Relaxed structures: YAlO3

A uniaxial stress strained YAlO3 along [100]. Positive strain is tensile. Indices refer to the conventional cell of the ordered crystal (Imma). The atoms and the rest of the lattice relaxed, so that the only stress is the imposed one.

YAlO3 (Imma), relaxed in r2SCAN (VASP):
{"group": "Imma", "cell": {"a": 5.202, "b": 7.412, "c": 5.243}, "sites": [["Al", "4b", 0, 0, 0.5], ["O", "4e", 0, 0.25, 0.5874], ["O", "8g", 0.25, 0.0479, 0.25], ["Y", "4e", 0, 0.25, 0.0126]]}

YAlO3 (Imma), -0.75% uniaxial strain along [100], relaxed in r2SCAN (VASP):
{"group": "Imma", "cell": {"a": 5.163, "b": 7.426, "c": 5.249}, "sites": [["Al", "4b", 0, 0, 0.5], ["O", "4e", 0, 0.25, 0.5872], ["O", "8g", 0.25, 0.0478, 0.25], ["Y", "4e", 0, 0.25, 0.0122]]}

YAlO3 (Imma), -0.75% uniaxial strain along [100], relaxed in PBEsol (VASP):
{"group": "Imma", "cell": {"a": 5.154, "b": 7.423, "c": 5.244}, "sites": [["Al", "4b", 0, 0, 0.5], ["O", "4e", 0, 0.25, 0.5904], ["O", "8g", 0.25, 0.0501, 0.25], ["Y", "4e", 0, 0.25, 0.0137]]}

YAlO3 (Imma), -1.5% uniaxial strain along [100], relaxed in r2SCAN (VASP):
{"group": "Imma", "cell": {"a": 5.124, "b": 7.442, "c": 5.255}, "sites": [["Al", "4b", 0, 0, 0.5], ["O", "4e", 0, 0.25, 0.5869], ["O", "8g", 0.25, 0.0477, 0.25], ["Y", "4e", 0, 0.25, 0.0118]]}

YAlO3 (Imma), -1.5% uniaxial strain along [100], relaxed in PBEsol (VASP):
{"group": "Imma", "cell": {"a": 5.115, "b": 7.438, "c": 5.251}, "sites": [["Al", "4b", 0, 0, 0.5], ["O", "4e", 0, 0.25, 0.5902], ["O", "8g", 0.25, 0.05, 0.25], ["Y", "4e", 0, 0.25, 0.0133]]}

YAlO3 (Imma), -2.25% uniaxial strain along [100], relaxed in r2SCAN (VASP):
{"group": "Imma", "cell": {"a": 5.085, "b": 7.458, "c": 5.261}, "sites": [["Al", "4b", 0, 0, 0.5], ["O", "4e", 0, 0.25, 0.5867], ["O", "8g", 0.25, 0.0477, 0.25], ["Y", "4e", 0, 0.25, 0.0114]]}

YAlO3 (Imma), -2.25% uniaxial strain along [100], relaxed in PBEsol (VASP):
{"group": "Imma", "cell": {"a": 5.076, "b": 7.453, "c": 5.258}, "sites": [["Al", "4b", 0, 0, 0.5], ["O", "4e", 0, 0.25, 0.5899], ["O", "8g", 0.25, 0.05, 0.25], ["Y", "4e", 0, 0.25, 0.0129]]}

YAlO3 (Imma), -2.25% uniaxial strain along [100], other dimensions held, relaxed in r2SCAN (VASP):
{"group": "Imma", "cell": {"a": 5.085, "b": 7.412, "c": 5.243}, "sites": [["Al", "4b", 0, 0, 0.5], ["O", "4e", 0, 0.25, 0.586], ["O", "8g", 0.25, 0.0472, 0.25], ["Y", "4e", 0, 0.25, 0.011]]}

YAlO3 (Imma), -2.25% uniaxial strain along [100], other dimensions held, relaxed in PBEsol (VASP):
{"group": "Imma", "cell": {"a": 5.076, "b": 7.409, "c": 5.238}, "sites": [["Al", "4b", 0, 0, 0.5], ["O", "4e", 0, 0.25, 0.5892], ["O", "8g", 0.25, 0.0494, 0.25], ["Y", "4e", 0, 0.25, 0.0124]]}
